Orthorhombic Ta3Nb3Pt2 from first principles

The starting structure is a calculated one from the Open Quantum Materials Database.

We optimised the atoms and lattice with plane-wave r2SCAN in our DFT code, keeping the symmetry. For comparison we relaxed it with the hybrid HSE06 (our DFT code), PBEsol (our DFT code) and the machine-learned potential PET-OMat-S.

Computing times, on virtual CPUs of a shared AMD EPYC server
Method | k-points | One run
r2SCAN (our DFT code) | 8×8×8 | 2.3 min on 1 CPU
PBEsol (our DFT code) | 8×8×8 | 83 s on 1 CPU
TM (VASP) | 8×8×8 | not given
r2SCAN+SOC (our DFT code) | 8×8×8 | 2.6 min on 2 CPUs
HSE06 (our DFT code) | 7×7×7 | 56 s on 8 CPUs
PET-OMat-S | n/a | under 1 s on 1 CPU
One run is the wall time to compute the 8-atom cell from scratch, at fixed geometry with those k-points, plus any analysis of its bands, orbitals and charges, which differs between methods.

HSE06 tends to make a metal's bands too wide and its moments too large, so a GGA is often nearer to measurement. The density of states is a broadened average over interpolated bands, and can be 20% or more from the value at the Fermi level itself.

Property | Method and value
Formation energy (eV/atom) | r2SCAN gives −0.462, HSE06 gives −0.511, PBEsol gives −0.429, PET-OMat-S gives −0.442
Volume per atom (Å³) | r2SCAN gives 17.25, HSE06 gives 17.15, PBEsol gives 16.91, PET-OMat-S gives 17.52
Bulk modulus (GPa) | r2SCAN gives 228, HSE06 gives 234, PBEsol gives 233, PET-OMat-S gives 200
Density of states at E_F (states/eV per atom) | r2SCAN gives 1.12, HSE06 gives 0.83, PBEsol gives 1.18
Shear modulus (GPa) | r2SCAN gives 99, HSE06 gives 105, PBEsol gives 97, PET-OMat-S gives 92
Debye temperature from elasticity (K) | r2SCAN gives 336, HSE06 gives 345, PBEsol gives 332, PET-OMat-S gives 325

It has no band gap in r2SCAN, and the states at the Fermi level are mainly Nb d and Ta d. It has none in HSE06 either.

At 0 K, PBEsol finds no imaginary vibration at the zone centre.

The crystal is orthorhombic, Pmm2 (No. 25), with a = 5.131 Å, b = 5.202 Å, c = 5.171 Å. Its sites are Nb 1a (0, 0, 0.496), 2f (0.251, 1/2, 0.745); Ta 1a (0, 0, 0.000), 2h (1/2, 0.249, 0.252); Pt 1b (0, 1/2, 0.241), 1c (1/2, 0, 0.757).